Relaxed structures: UB12

Films of UB12 with (001) faces were cut to different thicknesses. Each has the bulk's composition, and bare surfaces. The in-plane lattice was held at the bulk's, and all atoms relaxed.

UB12 (Fm-3m), relaxed in r2SCAN:
{"group": "Fm-3m", "cell": {"a": 7.44}, "sites": [["B", "48i", 0, 0.1697, 0.3303], ["U", "4a", 0, 0, 0]]}

UB12 (Fm-3m), relaxed in PBEsol:
{"group": "Fm-3m", "cell": {"a": 7.408}, "sites": [["B", "48i", 0, 0.1697, 0.3303], ["U", "4a", 0, 0, 0]]}

UB12 (Fm-3m), relaxed in r2SCAN+rVV10:
{"group": "Fm-3m", "cell": {"a": 7.432}, "sites": [["B", "48i", 0, 0.1698, 0.3302], ["U", "4a", 0, 0, 0]]}

The (001) surface of UB12 (Fm-3m), 3.7 Å film, relaxed in r2SCAN:
13
Lattice="5.2606 0 0 0 5.2606 0 0 0 15.514" pbc="T T F"
B 0.879 0.879 6.733
B 4.382 0.879 6.733
B 0.879 4.382 6.733
B 4.382 4.382 6.733
B 1.863 0 7.757
B 3.397 0 7.757
B 0 1.863 7.757
U 2.63 2.63 7.757
B 0 3.397 7.757
B 0.879 0.879 8.782
B 4.382 0.879 8.782
B 0.879 4.382 8.782
B 4.382 4.382 8.782

The (001) surface of UB12 (Fm-3m), 3.7 Å film, relaxed in PBEsol:
13
Lattice="5.2383 0 0 0 5.2383 0 0 0 15.514" pbc="T T F"
B 0.881 0.881 6.728
B 4.357 0.881 6.728
B 0.881 4.357 6.728
B 4.357 4.357 6.728
B 1.854 0 7.757
B 3.384 0 7.757
B 0 1.854 7.757
U 2.619 2.619 7.757
B 0 3.384 7.757
B 0.881 0.881 8.786
B 4.357 0.881 8.786
B 0.881 4.357 8.786
B 4.357 4.357 8.786

The (001) surface of UB12 (Fm-3m), 3.7 Å film, relaxed in r2SCAN+rVV10:
13
Lattice="5.2554 0 0 0 5.2554 0 0 0 15.514" pbc="T T F"
B 0.88 0.88 6.73
B 4.376 0.88 6.73
B 0.88 4.376 6.73
B 4.376 4.376 6.73
B 1.861 0 7.757
B 3.394 0 7.757
B 0 1.861 7.757
U 2.628 2.628 7.757
B 0 3.394 7.757
B 0.88 0.88 8.784
B 4.376 0.88 8.784
B 0.88 4.376 8.784
B 4.376 4.376 8.784

The (001) surface of UB12 (Fm-3m), 7.4 Å film, relaxed in r2SCAN:
26
Lattice="5.2606 0 0 0 5.2606 0 0 0 19.2181" pbc="T T F"
B 0.848 0.848 6.655
B 4.413 0.848 6.655
B 0.848 4.413 6.655
B 4.413 4.413 6.655
B 1.818 0 7.771
B 3.442 0 7.771
B 0 1.818 7.771
U 2.63 2.63 7.79
B 0 3.442 7.771
B 0.89 0.89 9.025
B 4.371 0.89 9.025
B 0.89 4.371 9.025
B 4.371 4.371 9.025
B 1.74 1.74 10.193
B 3.52 1.74 10.193
B 1.74 3.52 10.193
B 3.52 3.52 10.193
U 0 0 11.428
B 2.63 0.812 11.447
B 0.812 2.63 11.447
B 4.448 2.63 11.447
B 2.63 4.448 11.447
B 1.782 1.782 12.563
B 3.478 1.782 12.563
B 1.782 3.478 12.563
B 3.478 3.478 12.563

The (001) surface of UB12 (Fm-3m), 7.4 Å film, relaxed in PBEsol:
26
Lattice="5.2383 0 0 0 5.2383 0 0 0 19.2181" pbc="T T F"
B 0.849 0.849 6.65
B 4.389 0.849 6.65
B 0.849 4.389 6.65
B 4.389 4.389 6.65
B 1.808 0 7.776
B 3.43 0 7.776
B 0 1.808 7.776
U 2.619 2.619 7.821
B 0 3.43 7.776
B 0.888 0.888 9.022
B 4.351 0.888 9.022
B 0.888 4.351 9.022
B 4.351 4.351 9.022
B 1.732 1.732 10.196
B 3.507 1.732 10.196
B 1.732 3.507 10.196
B 3.507 3.507 10.196
U 0 0 11.397
B 2.619 0.811 11.442
B 0.811 2.619 11.442
B 4.427 2.619 11.442
B 2.619 4.427 11.442
B 1.77 1.77 12.568
B 3.468 1.77 12.568
B 1.77 3.468 12.568
B 3.468 3.468 12.568

The (001) surface of UB12 (Fm-3m), 7.4 Å film, relaxed in r2SCAN+rVV10:
26
Lattice="5.2554 0 0 0 5.2554 0 0 0 19.2181" pbc="T T F"
B 0.849 0.849 6.651
B 4.406 0.849 6.651
B 0.849 4.406 6.651
B 4.406 4.406 6.651
B 1.816 0 7.771
B 3.44 0 7.771
B 0 1.816 7.771
U 2.628 2.628 7.794
B 0 3.44 7.771
B 0.89 0.89 9.024
B 4.366 0.89 9.024
B 0.89 4.366 9.024
B 4.366 4.366 9.024
B 1.738 1.738 10.194
B 3.517 1.738 10.194
B 1.738 3.517 10.194
B 3.517 3.517 10.194
U 0 0 11.424
B 2.628 0.812 11.447
B 0.812 2.628 11.447
B 4.444 2.628 11.447
B 2.628 4.444 11.447
B 1.779 1.779 12.568
B 3.477 1.779 12.568
B 1.779 3.477 12.568
B 3.477 3.477 12.568

The (001) surface of UB12 (Fm-3m), 11.1 Å film, relaxed in r2SCAN:
39
Lattice="5.2606 0 0 0 5.2606 0 0 0 22.9221" pbc="T T F"
B 0.846 0.846 6.682
B 4.414 0.846 6.682
B 0.846 4.414 6.682
B 4.414 4.414 6.682
B 1.821 0 7.784
B 3.44 0 7.784
B 0 1.821 7.784
U 2.63 2.63 7.777
B 0 3.44 7.784
B 0.895 0.895 9.038
B 4.365 0.895 9.038
B 0.895 4.365 9.038
B 4.365 4.365 9.038
B 1.743 1.743 10.215
B 3.518 1.743 10.215
B 1.743 3.518 10.215
B 3.518 3.518 10.215
U 0 0 11.461
B 2.63 0.839 11.461
B 0.839 2.63 11.461
B 4.421 2.63 11.461
B 2.63 4.421 11.461
B 1.743 1.743 12.707
B 3.518 1.743 12.707
B 1.743 3.518 12.707
B 3.518 3.518 12.707
B 0.895 0.895 13.884
B 4.365 0.895 13.884
B 0.895 4.365 13.884
B 4.365 4.365 13.884
B 1.821 0 15.138
B 3.44 0 15.138
B 0 1.821 15.138
U 2.63 2.63 15.145
B 0 3.44 15.138
B 0.846 0.846 16.24
B 4.414 0.846 16.24
B 0.846 4.414 16.24
B 4.414 4.414 16.24

The (001) surface of UB12 (Fm-3m), 11.1 Å film, relaxed in PBEsol:
39
Lattice="5.2383 0 0 0 5.2383 0 0 0 22.9221" pbc="T T F"
B 0.847 0.847 6.679
B 4.391 0.847 6.679
B 0.847 4.391 6.679
B 4.391 4.391 6.679
B 1.81 0 7.794
B 3.428 0 7.794
B 0 1.81 7.794
U 2.619 2.619 7.815
B 0 3.428 7.794
B 0.89 0.89 9.041
B 4.348 0.89 9.041
B 0.89 4.348 9.041
B 4.348 4.348 9.041
B 1.735 1.735 10.217
B 3.504 1.735 10.217
B 1.735 3.504 10.217
B 3.504 3.504 10.217
U 0 0 11.461
B 2.619 0.837 11.461
B 0.837 2.619 11.461
B 4.402 2.619 11.461
B 2.619 4.402 11.461
B 1.735 1.735 12.705
B 3.504 1.735 12.705
B 1.735 3.504 12.705
B 3.504 3.504 12.705
B 0.89 0.89 13.881
B 4.348 0.89 13.881
B 0.89 4.348 13.881
B 4.348 4.348 13.881
B 1.81 0 15.128
B 3.428 0 15.128
B 0 1.81 15.128
U 2.619 2.619 15.107
B 0 3.428 15.128
B 0.847 0.847 16.243
B 4.391 0.847 16.243
B 0.847 4.391 16.243
B 4.391 4.391 16.243

The (001) surface of UB12 (Fm-3m), 11.1 Å film, relaxed in r2SCAN+rVV10:
39
Lattice="5.2554 0 0 0 5.2554 0 0 0 22.9221" pbc="T T F"
B 0.847 0.847 6.679
B 4.408 0.847 6.679
B 0.847 4.408 6.679
B 4.408 4.408 6.679
B 1.819 0 7.785
B 3.437 0 7.785
B 0 1.819 7.785
U 2.628 2.628 7.782
B 0 3.437 7.785
B 0.894 0.894 9.039
B 4.361 0.894 9.039
B 0.894 4.361 9.039
B 4.361 4.361 9.039
B 1.74 1.74 10.216
B 3.515 1.74 10.216
B 1.74 3.515 10.216
B 3.515 3.515 10.216
U 0 0 11.461
B 2.628 0.838 11.461
B 0.838 2.628 11.461
B 4.417 2.628 11.461
B 2.628 4.417 11.461
B 1.74 1.74 12.706
B 3.515 1.74 12.706
B 1.74 3.515 12.706
B 3.515 3.515 12.706
B 0.894 0.894 13.883
B 4.361 0.894 13.883
B 0.894 4.361 13.883
B 4.361 4.361 13.883
B 1.819 0 15.137
B 3.437 0 15.137
B 0 1.819 15.137
U 2.628 2.628 15.14
B 0 3.437 15.137
B 0.847 0.847 16.244
B 4.408 0.847 16.244
B 0.847 4.408 16.244
B 4.408 4.408 16.244
